Relaxed structures: Be2Sn2PAs3

The amount of Pb in Be2Sn2PAs3 was varied, by putting it in place of one Sn atom in cells of 64, 40 and 16 atoms. In each cell the atoms and the lattice relaxed.

Be2Sn2PAs3 (C2), relaxed in HISS:
{"group": "C2", "cell": {"a": 12.4, "b": 5.528, "c": 5.527, "beta": 116.3}, "sites": [["As", "2a", 0, 0.792, 0], ["As", "4c", 0.2498, 0.743, 0.6979], ["Be", "4c", 0.1215, 0.9993, 0.3804], ["P", "2b", 0, 0.1975, 0.5], ["Sn", "4c", 0.124, 0.4868, 0.8698]]}

Pb substituting for Sn in Be2Sn2PAs3 (C2), 6.25% Pb, relaxed in HSE06:
64
Lattice="0.0003 11.1085 0.0003 4.9103 5.5541 -9.9608 -12.4579 -0.0003 0.0093" pbc="T T T"
As -1.321 7.19 -9.955
As -7.545 9.962 -9.942
Sn -3.186 5.474 -9.318
Sn 3.046 8.255 -9.312
Sn -3.185 11.033 -9.308
Sn 3.044 13.814 -9.312
As -5.174 6.901 -8.434
As 1.053 9.688 -8.446
As -5.187 12.45 -8.442
As 1.048 15.234 -8.435
Be -6.962 5.549 -8.06
Be -0.739 8.339 -8.07
Be -6.977 11.105 -8.055
Be -0.739 13.871 -8.072
P -8.764 6.638 -7.464
P -2.547 9.416 -7.465
P 3.68 12.197 -7.471
P -2.561 14.928 -7.514
Be 1.891 5.552 -6.877
Be -4.36 8.337 -6.872
Be 1.877 11.108 -6.874
Be -4.359 13.87 -6.878
As -6.14 4.126 -6.493
As 0.138 6.943 -6.518
As -6.147 9.688 -6.49
As 0.086 12.458 -6.494
Pb -1.905 5.482 -5.618
Sn -8.138 8.258 -5.619
Sn -1.909 11.034 -5.624
Sn -8.138 13.814 -5.62
As 2.452 4.412 -4.979
As -3.822 7.231 -4.958
As -9.996 9.975 -4.973
As -3.773 12.744 -4.978
Sn 0.596 2.694 -4.323
Sn -5.649 5.483 -4.326
Sn 0.6 8.267 -4.332
Sn -5.637 11.037 -4.324
As -7.646 6.902 -3.453
As -1.404 9.681 -3.461
As -7.632 12.462 -3.455
As -1.392 4.088 -3.402
Be -3.2 2.761 -3.076
Be -9.431 5.549 -3.076
Be -3.201 8.338 -3.073
Be -9.418 11.104 -3.08
P -5.001 3.86 -2.49
P 1.224 6.638 -2.492
P -5.006 9.421 -2.478
P -11.223 12.184 -2.476
Be -6.806 2.775 -1.889
Be -0.574 5.55 -1.879
Be -6.81 8.325 -1.89
Be -0.575 11.101 -1.893
As -2.37 1.34 -1.511
As -8.598 4.126 -1.511
As -2.366 6.906 -1.518
As -8.598 9.678 -1.521
Sn -4.36 5.48 -0.653
Sn -10.591 2.7 -0.638
Sn -10.593 8.256 -0.643
Sn -4.368 11.034 -0.635
As -6.227 7.182 -0.002
As 0.001 9.966 0

Pb substituting for Sn in Be2Sn2PAs3 (C2), 6.25% Pb, relaxed in PBEsol:
64
Lattice="0.0002 11.0678 0.0006 4.8916 5.5335 -9.921 -12.432 -0.0002 -0.0013" pbc="T T T"
As -1.328 7.184 -9.92
As -7.537 9.945 -9.912
Sn -3.187 5.452 -9.289
Sn 3.03 8.224 -9.277
Sn -3.187 10.992 -9.278
Sn 3.028 13.763 -9.278
As -5.179 6.875 -8.387
As 1.034 9.651 -8.394
As -5.195 12.403 -8.396
As 1.029 15.177 -8.381
Be -6.956 5.529 -8.037
Be -0.748 8.31 -8.042
Be -6.973 11.065 -8.031
Be -0.745 13.819 -8.043
P -2.563 14.851 -7.493
P -8.75 6.595 -7.445
P -2.549 9.364 -7.44
P 3.665 12.134 -7.44
Be 1.886 5.531 -6.852
Be -4.354 8.308 -6.852
Be -4.355 13.818 -6.858
Be 1.87 11.068 -6.848
As -6.122 4.11 -6.495
As 0.145 6.92 -6.518
As -6.131 9.653 -6.493
As 0.09 12.412 -6.49
Pb -1.905 5.461 -5.598
Sn -8.125 8.228 -5.604
Sn -1.909 10.994 -5.604
Sn -8.125 13.764 -5.605
As 2.443 4.416 -4.958
As -9.979 9.959 -4.963
As -3.769 12.717 -4.964
As -3.822 7.229 -4.942
Sn 0.59 2.684 -4.308
Sn -5.642 5.463 -4.317
Sn 0.594 8.236 -4.318
Sn -5.63 10.996 -4.314
As -1.402 4.069 -3.364
As -7.643 6.876 -3.426
As -1.414 9.645 -3.429
As -7.629 12.416 -3.428
Be -3.2 2.75 -3.067
Be -9.418 5.529 -3.071
Be -3.199 8.309 -3.062
Be -9.403 11.064 -3.076
P -4.993 3.828 -2.486
P 1.218 6.596 -2.483
P -4.998 9.368 -2.473
P -11.2 12.12 -2.476
Be -6.791 2.766 -1.889
Be -0.571 5.53 -1.872
Be -6.795 8.294 -1.89
Be -0.572 11.061 -1.888
As -2.356 1.334 -1.528
As -8.572 4.11 -1.534
As -2.352 6.881 -1.535
As -8.572 9.641 -1.544
Sn -4.35 5.459 -0.654
Sn -10.568 2.689 -0.642
Sn -10.571 8.226 -0.649
Sn -4.359 10.993 -0.634
As -6.214 7.176 -0.008
As 0.001 9.949 0

Pb substituting for Sn in Be2Sn2PAs3 (C2), 6.25% Pb, relaxed in r2SCAN:
64
Lattice="0.0004 11.1353 0.0003 4.9205 5.5675 -9.9839 -12.4871 -0.0004 0.0076" pbc="T T T"
As -1.326 7.208 -9.978
As -7.563 9.985 -9.966
Sn -3.195 5.487 -9.342
Sn 3.052 8.276 -9.334
Sn -3.194 11.06 -9.331
Sn 3.049 13.848 -9.335
As -5.187 6.918 -8.455
As 1.055 9.712 -8.467
As -5.201 12.479 -8.463
As 1.049 15.271 -8.454
Be -6.978 5.562 -8.081
Be -0.741 8.36 -8.09
Be -6.994 11.131 -8.075
Be -0.741 13.903 -8.093
P -8.784 6.653 -7.482
P -2.554 9.438 -7.483
P 3.687 12.225 -7.488
P -2.57 14.957 -7.537
Be 1.896 5.565 -6.893
Be -4.372 8.358 -6.888
Be 1.88 11.135 -6.89
Be -4.372 13.902 -6.896
As -6.155 4.137 -6.509
As 0.142 6.964 -6.536
As -6.163 9.713 -6.506
As 0.085 12.489 -6.509
Pb -1.91 5.495 -5.631
Sn -8.157 8.279 -5.632
Sn -1.914 11.062 -5.637
Sn -8.157 13.849 -5.634
As 2.457 4.423 -4.99
As -3.836 7.253 -4.969
As -10.02 9.999 -4.986
As -3.782 12.774 -4.991
Sn 0.596 2.702 -4.334
Sn -5.664 5.498 -4.338
Sn 0.6 8.288 -4.343
Sn -5.652 11.065 -4.336
As -7.665 6.919 -3.462
As -1.408 9.704 -3.47
As -7.651 12.492 -3.464
As -1.395 4.095 -3.404
Be -3.207 2.766 -3.084
Be -9.453 5.562 -3.085
Be -3.209 8.359 -3.08
Be -9.44 11.131 -3.089
P -5.013 3.868 -2.497
P 1.226 6.653 -2.498
P -5.019 9.443 -2.484
P -11.249 12.211 -2.483
Be -6.823 2.781 -1.894
Be -0.575 5.562 -1.882
Be -6.827 8.345 -1.896
Be -0.576 11.127 -1.897
As -2.376 1.343 -1.514
As -8.619 4.136 -1.516
As -2.371 6.924 -1.523
As -8.619 9.702 -1.527
Sn -4.369 5.494 -0.656
Sn -10.615 2.706 -0.639
Sn -10.617 8.277 -0.646
Sn -4.379 11.062 -0.635
As -6.242 7.198 -0.004
As -12.485 9.989 0.008

Pb substituting for Sn in Be2Sn2PAs3 (C2), 6.25% Pb, relaxed in HISS:
64
Lattice="0.0002 11.0712 0.0003 4.8918 5.5354 -9.9205 -12.4079 -0.0002 0.0108" pbc="T T T"
As -1.315 7.151 -9.913
As -7.513 9.914 -9.902
Sn -3.171 5.456 -9.278
Sn 3.035 8.228 -9.273
Sn -3.17 10.996 -9.269
Sn 3.033 13.768 -9.274
As -5.146 6.878 -8.413
As 1.056 9.655 -8.425
As -5.157 12.409 -8.42
As 1.051 15.183 -8.415
Be -6.933 5.531 -8.026
Be -0.733 8.311 -8.037
Be -6.945 11.068 -8.022
Be -0.733 13.825 -8.039
P -2.549 14.895 -7.479
P -8.729 6.63 -7.432
P -2.536 9.399 -7.434
P 3.667 12.169 -7.44
Be 1.881 5.532 -6.848
Be -4.343 8.308 -6.842
Be 1.869 11.071 -6.846
Be -4.342 13.825 -6.848
As -6.121 4.113 -6.452
As 0.127 6.917 -6.476
As 0.079 12.416 -6.454
As -6.128 9.654 -6.449
Pb -1.898 5.464 -5.596
Sn -8.105 8.231 -5.596
Sn -1.901 10.998 -5.601
Sn -8.104 13.768 -5.596
As 2.444 4.383 -4.959
As -9.956 9.927 -4.951
As -3.757 12.686 -4.957
As -3.803 7.19 -4.938
Sn 0.595 2.686 -4.306
Sn -5.625 5.465 -4.307
Sn 0.597 8.239 -4.313
Sn -5.614 11 -4.306
As -7.607 6.88 -3.452
As -1.392 9.648 -3.46
As -7.594 12.419 -3.453
As -1.38 4.077 -3.406
Be -3.185 2.752 -3.064
Be -9.39 5.531 -3.063
Be -3.186 8.31 -3.06
Be -9.379 11.067 -3.066
P -4.98 3.862 -2.478
P 1.219 6.63 -2.482
P -4.985 9.403 -2.468
P -11.178 12.158 -2.465
Be -6.78 2.765 -1.88
Be -0.574 5.531 -1.872
Be -6.784 8.297 -1.881
Be -0.574 11.064 -1.885
As -2.367 1.336 -1.491
As -8.57 4.112 -1.491
As -2.363 6.883 -1.497
As -8.572 9.645 -1.499
Sn -10.548 2.691 -0.634
Sn -4.343 5.462 -0.649
Sn -10.552 8.229 -0.639
Sn -4.351 10.998 -0.633
As -6.202 7.144 -0.001
As 0.001 9.918 0

Pb substituting for Sn in Be2Sn2PAs3 (C2), 10% Pb, relaxed in HSE06:
40
Lattice="-8.6889 2.7784 4.9874 -6.2331 -8.3361 0.004 3.7761 -8.3355 4.9785" pbc="T T T"
Sn -1.858 -2.862 0.658
As -3.862 -6.989 1.52
As -3.846 -1.464 1.578
Be -5.654 -8.34 1.899
Be -5.66 -2.782 1.907
P -7.459 -7.251 2.494
P -1.222 -4.485 2.494
Be -3.044 -11.126 3.08
Be -9.261 -8.339 3.103
Be -3.044 -5.555 3.083
As 1.458 -6.948 3.444
As -4.826 -9.763 3.466
As -11.06 -6.986 3.454
As -4.836 -4.207 3.469
Sn -6.819 -11.194 4.333
Pb -0.588 -8.408 4.34
Sn -6.827 -5.637 4.342
Sn -6.822 -0.068 4.332
As -2.45 -12.244 4.985
As -8.682 -9.487 4.99
As -2.508 -6.659 4.997
As -8.693 -3.928 4.985
As -8.69 1.636 4.989
Sn -4.31 -13.957 5.634
Sn -4.337 -8.405 5.635
Sn -10.561 -5.639 5.623
Sn -4.322 -2.853 5.632
As -6.315 -12.542 6.5
As -6.332 -6.985 6.512
As -6.324 -1.43 6.493
Be -8.113 -8.35 6.881
Be -1.879 -5.55 6.878
Be -8.109 -2.784 6.872
P -9.936 -7.291 7.431
P -3.689 -10.024 7.473
P -3.678 -4.465 7.478
Be -5.492 -11.118 8.071
Be -5.479 -5.56 8.07
As -7.283 -9.765 8.455
Sn -9.28 -11.183 9.327

Pb substituting for Sn in Be2Sn2PAs3 (C2), 10% Pb, relaxed in PBEsol:
40
Lattice="-8.6672 2.7685 4.962 -6.2206 -8.3054 -0.0019 3.7731 -8.3047 4.9638" pbc="T T T"
Sn -1.855 -2.852 0.653
As -3.863 -6.964 1.532
As -3.845 -1.462 1.596
Be -5.644 -8.309 1.887
Be -5.652 -2.77 1.896
P -7.442 -7.243 2.478
P -1.217 -4.488 2.484
Be -3.034 -11.087 3.066
Be -9.236 -8.307 3.085
Be -3.033 -5.533 3.067
As -4.803 -9.727 3.428
As -11.026 -6.961 3.41
As 1.473 -6.921 3.41
As -4.814 -4.192 3.431
Sn -6.8 -11.154 4.312
Pb -0.582 -8.377 4.325
Sn -6.809 -5.617 4.322
Sn -6.805 -0.068 4.311
As -2.44 -12.177 4.965
As -8.659 -9.432 4.965
As -2.502 -6.61 4.977
As -8.671 -3.894 4.958
As -8.669 1.651 4.964
Sn -4.296 -13.905 5.607
Sn -4.325 -8.373 5.609
Sn -10.537 -5.619 5.591
Sn -4.309 -2.842 5.607
As -6.305 -12.496 6.492
As -6.324 -6.96 6.505
As -6.316 -1.427 6.484
Be -8.09 -2.774 6.84
Be -8.092 -8.32 6.851
Be -1.87 -5.528 6.852
P -3.676 -10.005 7.443
P -9.912 -7.287 7.391
P -3.663 -4.466 7.448
Be -5.471 -11.076 8.036
Be -5.456 -5.54 8.034
As -7.25 -9.73 8.398
Sn -9.253 -11.142 9.287

Pb substituting for Sn in Be2Sn2PAs3 (C2), 10% Pb, relaxed in r2SCAN:
40
Lattice="-8.7091 2.7852 4.9984 -6.2482 -8.3571 0.0033 3.7857 -8.3564 4.9912" pbc="T T T"
Sn -1.862 -2.868 0.659
As -3.872 -7.006 1.523
As -3.853 -1.471 1.587
Be -5.667 -8.361 1.902
Be -5.673 -2.789 1.911
P -7.477 -7.27 2.5
P -1.225 -4.498 2.5
Be -3.053 -11.156 3.087
Be -9.282 -8.361 3.111
Be -3.052 -5.569 3.09
As -4.837 -9.787 3.474
As -11.086 -7.002 3.459
As 1.467 -6.962 3.451
As -4.848 -4.217 3.477
Sn -6.834 -11.222 4.343
Sn -6.837 -0.067 4.342
Pb -0.589 -8.429 4.351
Sn -6.842 -5.651 4.354
As -2.455 -12.274 4.997
As -8.702 -9.512 5.001
As -2.518 -6.672 5.01
As -8.713 -3.939 4.996
As -8.71 1.639 5
Sn -4.319 -13.991 5.647
Sn -4.348 -8.425 5.648
Sn -10.587 -5.653 5.633
Sn -4.332 -2.859 5.644
As -6.329 -12.573 6.515
As -6.348 -7.003 6.529
As -6.34 -1.435 6.507
Be -8.131 -8.373 6.896
Be -1.882 -5.563 6.893
Be -8.127 -2.793 6.887
P -9.962 -7.316 7.441
P -3.697 -10.05 7.491
P -3.686 -4.476 7.496
Be -5.504 -11.146 8.091
Be -5.491 -5.574 8.09
As -7.299 -9.789 8.475
Sn -9.301 -11.21 9.35

Pb substituting for Sn in Be2Sn2PAs3 (C2), 10% Pb, relaxed in HISS:
40
Lattice="-8.6567 2.7682 4.9699 -6.2093 -8.3045 0.0046 3.7612 -8.3038 4.9587" pbc="T T T"
Sn -1.852 -2.85 0.655
As -3.842 -6.962 1.501
As -3.827 -1.456 1.555
Be -5.632 -8.309 1.891
Be -5.637 -2.774 1.9
P -7.433 -7.21 2.485
P -1.218 -4.452 2.485
Be -3.033 -11.083 3.069
Be -9.229 -8.309 3.093
Be -3.034 -5.535 3.073
As 1.443 -6.923 3.445
As -4.814 -9.725 3.467
As -11.027 -6.96 3.461
As -4.825 -4.193 3.472
Sn -6.793 -11.151 4.318
Pb -0.586 -8.375 4.322
Sn -6.804 -5.614 4.325
Sn -6.8 -0.068 4.315
As -2.441 -12.214 4.965
As -8.649 -9.465 4.971
As -2.495 -6.651 4.978
As -8.661 -3.926 4.968
As -8.659 1.616 4.971
Sn -4.294 -13.903 5.612
Sn -4.32 -8.373 5.613
Sn -10.521 -5.615 5.605
Sn -4.305 -2.841 5.612
As -6.285 -12.495 6.462
As -6.301 -6.958 6.472
As -6.293 -1.422 6.454
Be -8.075 -2.771 6.847
Be -8.08 -8.317 6.854
Be -1.87 -5.531 6.853
P -3.676 -9.974 7.444
P -9.897 -7.247 7.408
P -3.665 -4.434 7.45
Be -5.474 -11.076 8.041
Be -5.462 -5.539 8.04
As -7.262 -9.727 8.437
Sn -9.246 -11.14 9.292

Pb substituting for Sn in Be2Sn2PAs3 (C2), 25% Pb, relaxed in HSE06:
16
Lattice="-6.2466 -2.7856 0.0036 -3.7847 2.7839 -4.9904 2.4608 -5.5705 -4.9955" pbc="T T T"
As -5.177 -4.254 -8.408
Be -0.748 -2.79 -8.088
P -2.557 -1.692 -7.492
Be -4.368 -2.779 -6.882
As 0.136 -4.182 -6.532
As -6.17 -1.43 -6.516
Pb -1.909 -5.645 -5.635
Sn -1.919 -0.074 -5.643
As -3.822 -3.889 -4.972
As -3.79 1.634 -4.991
Sn 0.59 -2.847 -4.344
Sn -5.653 -0.09 -4.342
As -1.421 -1.436 -3.477
Be -3.205 -2.79 -3.092
P -5.021 -1.741 -2.535
Be -6.822 -2.801 -1.907

Pb substituting for Sn in Be2Sn2PAs3 (C2), 25% Pb, relaxed in PBEsol:
16
Lattice="-6.2339 -2.7757 -0.0015 -3.781 2.774 -4.9759 2.4519 -5.5511 -4.9764" pbc="T T T"
As -5.182 -4.244 -8.355
Be -0.759 -2.78 -8.061
P -2.56 -1.704 -7.469
Be -4.362 -2.767 -6.862
As 0.145 -4.166 -6.534
As -6.154 -1.427 -6.518
Pb -1.907 -5.626 -5.615
Sn -1.92 -0.074 -5.624
As -3.819 -3.851 -4.956
As -3.789 1.647 -4.977
Sn 0.586 -2.836 -4.332
Sn -5.647 -0.091 -4.33
As -1.43 -1.432 -3.446
Be -3.2 -2.78 -3.081
P -5.013 -1.759 -2.534
Be -6.806 -2.793 -1.908

Pb substituting for Sn in Be2Sn2PAs3 (C2), 25% Pb, relaxed in r2SCAN:
16
Lattice="-6.2626 -2.793 0.0026 -3.795 2.7912 -5.004 2.4664 -5.5854 -5.0085" pbc="T T T"
As -5.19 -4.268 -8.425
Be -0.75 -2.797 -8.109
P -2.565 -1.698 -7.512
Be -4.381 -2.786 -6.899
As 0.141 -4.191 -6.551
As -6.187 -1.433 -6.535
Sn -1.924 -0.073 -5.658
Pb -1.914 -5.66 -5.65
As -3.836 -3.896 -4.984
As -3.801 1.638 -5.004
Sn 0.591 -2.853 -4.356
Sn -5.669 -0.089 -4.354
As -1.426 -1.44 -3.487
Be -3.213 -2.799 -3.101
P -5.036 -1.752 -2.548
Be -6.84 -2.81 -1.914

Pb substituting for Sn in Be2Sn2PAs3 (C2), 25% Pb, relaxed in HISS:
16
Lattice="-6.2234 -2.7737 0.0026 -3.7716 2.7724 -4.9698 2.4518 -5.5485 -4.9751" pbc="T T T"
As -5.152 -4.233 -8.393
Be -0.742 -2.78 -8.054
P -2.547 -1.673 -7.461
Be -4.355 -2.77 -6.854
As 0.126 -4.17 -6.49
As -6.154 -1.425 -6.477
Pb -1.904 -5.621 -5.614
Sn -1.913 -0.074 -5.621
As -3.806 -3.891 -4.952
As -3.776 1.613 -4.97
Sn 0.587 -2.837 -4.324
Sn -5.633 -0.087 -4.326
As -1.409 -1.429 -3.476
Be -3.192 -2.779 -3.08
P -5.002 -1.717 -2.523
Be -6.798 -2.789 -1.899
